Relaxed structures: WMoSe2Te2

A uniaxial stress strained WMoSe2Te2 along [100]. Positive strain is tensile. Indices refer to the conventional cell of the ordered crystal (Pm). The atoms and the rest of the lattice relaxed, so that the only stress is the imposed one.

WMoSe2Te2 (Pm), relaxed in rev-vdW-DF2 (VASP):
{"group": "Pm", "cell": {"a": 6.079, "b": 3.4, "c": 13.602, "beta": 91.38}, "sites": [["Mo", "1a", 0.1899, 0, 0.9954], ["Mo", "1b", 0.8075, 0.5, 0.9825], ["Se", "1a", 0.5798, 0, 0.0878], ["Se", "1a", 0.9118, 0, 0.8531], ["Se", "1b", 0.413, 0.5, 0.8917], ["Se", "1b", 0.9308, 0.5, 0.6056], ["Te", "1a", 0.0714, 0, 0.3966], ["Te", "1a", 0.4305, 0, 0.6675], ["Te", "1b", 0.0834, 0.5, 0.1423], ["Te", "1b", 0.5746, 0.5, 0.3549], ["W", "1a", 0.6873, 0, 0.5043], ["W", "1b", 0.32, 0.5, 0.5183]]}

WMoSe2Te2 (Pm), -2% uniaxial strain along [100], relaxed in rev-vdW-DF2 (VASP):
{"group": "Pm", "cell": {"a": 5.957, "b": 3.414, "c": 13.712, "beta": 90.31}, "sites": [["Mo", "1a", 0.193, 0, 0.9963], ["Mo", "1b", 0.8115, 0.5, 0.983], ["Se", "1a", 0.5809, 0, 0.0887], ["Se", "1a", 0.9182, 0, 0.8542], ["Se", "1b", 0.4196, 0.5, 0.8918], ["Se", "1b", 0.9216, 0.5, 0.6057], ["Te", "1a", 0.0748, 0, 0.3953], ["Te", "1a", 0.4196, 0, 0.6664], ["Te", "1b", 0.083, 0.5, 0.1424], ["Te", "1b", 0.5788, 0.5, 0.3548], ["W", "1a", 0.6837, 0, 0.5035], ["W", "1b", 0.3154, 0.5, 0.5179]]}

WMoSe2Te2 (Pm), -1% uniaxial strain along [100], relaxed in rev-vdW-DF2 (VASP):
{"group": "Pm", "cell": {"a": 6.018, "b": 3.407, "c": 13.661, "beta": 90.82}, "sites": [["Mo", "1a", 0.1942, 0, 0.9959], ["Mo", "1b", 0.8125, 0.5, 0.9827], ["Se", "1a", 0.5831, 0, 0.0882], ["Se", "1a", 0.9178, 0, 0.8537], ["Se", "1b", 0.4193, 0.5, 0.8918], ["Se", "1b", 0.9234, 0.5, 0.6055], ["Te", "1a", 0.0702, 0, 0.396], ["Te", "1a", 0.4223, 0, 0.6669], ["Te", "1b", 0.0859, 0.5, 0.1423], ["Te", "1b", 0.5738, 0.5, 0.3549], ["W", "1a", 0.6826, 0, 0.5039], ["W", "1b", 0.3149, 0.5, 0.5182]]}

WMoSe2Te2 (Pm), +1% uniaxial strain along [100], relaxed in rev-vdW-DF2 (VASP):
{"group": "Pm", "cell": {"a": 6.139, "b": 3.392, "c": 13.549, "beta": 91.77}, "sites": [["Mo", "1a", 0.1919, 0, 0.9949], ["Mo", "1b", 0.8088, 0.5, 0.9825], ["Se", "1a", 0.5823, 0, 0.0874], ["Se", "1a", 0.9126, 0, 0.8528], ["Se", "1b", 0.4139, 0.5, 0.8918], ["Se", "1b", 0.9311, 0.5, 0.6055], ["Te", "1a", 0.067, 0, 0.3969], ["Te", "1a", 0.4314, 0, 0.668], ["Te", "1b", 0.0863, 0.5, 0.1423], ["Te", "1b", 0.5703, 0.5, 0.3548], ["W", "1a", 0.6855, 0, 0.5047], ["W", "1b", 0.3187, 0.5, 0.5184]]}

WMoSe2Te2 (Pm), +2% uniaxial strain along [100], relaxed in rev-vdW-DF2 (VASP):
{"group": "Pm", "cell": {"a": 6.2, "b": 3.385, "c": 13.489, "beta": 91.93}, "sites": [["Mo", "1a", 0.1932, 0, 0.9945], ["Mo", "1b", 0.8095, 0.5, 0.9826], ["Se", "1a", 0.5832, 0, 0.0872], ["Se", "1a", 0.9137, 0, 0.8525], ["Se", "1b", 0.4149, 0.5, 0.892], ["Se", "1b", 0.931, 0.5, 0.6054], ["Te", "1a", 0.0647, 0, 0.3972], ["Te", "1a", 0.4316, 0, 0.6684], ["Te", "1b", 0.0873, 0.5, 0.1424], ["Te", "1b", 0.5683, 0.5, 0.3545], ["W", "1a", 0.6847, 0, 0.505], ["W", "1b", 0.318, 0.5, 0.5182]]}

WMoSe2Te2 (Pm), +2% uniaxial strain along [100], other dimensions held, relaxed in rev-vdW-DF2 (VASP):
{"group": "Pm", "cell": {"a": 6.2, "b": 3.399, "c": 13.602, "beta": 91.27}, "sites": [["Mo", "1a", 0.1905, 0, 0.9943], ["Mo", "1b", 0.8074, 0.5, 0.9824], ["Se", "1a", 0.5786, 0, 0.086], ["Se", "1a", 0.9139, 0, 0.8536], ["Se", "1b", 0.4145, 0.5, 0.8924], ["Se", "1b", 0.9306, 0.5, 0.6047], ["Te", "1a", 0.0707, 0, 0.3984], ["Te", "1a", 0.4303, 0, 0.6673], ["Te", "1b", 0.0816, 0.5, 0.1408], ["Te", "1b", 0.5742, 0.5, 0.3563], ["W", "1a", 0.6872, 0, 0.5052], ["W", "1b", 0.3205, 0.5, 0.5186]]}
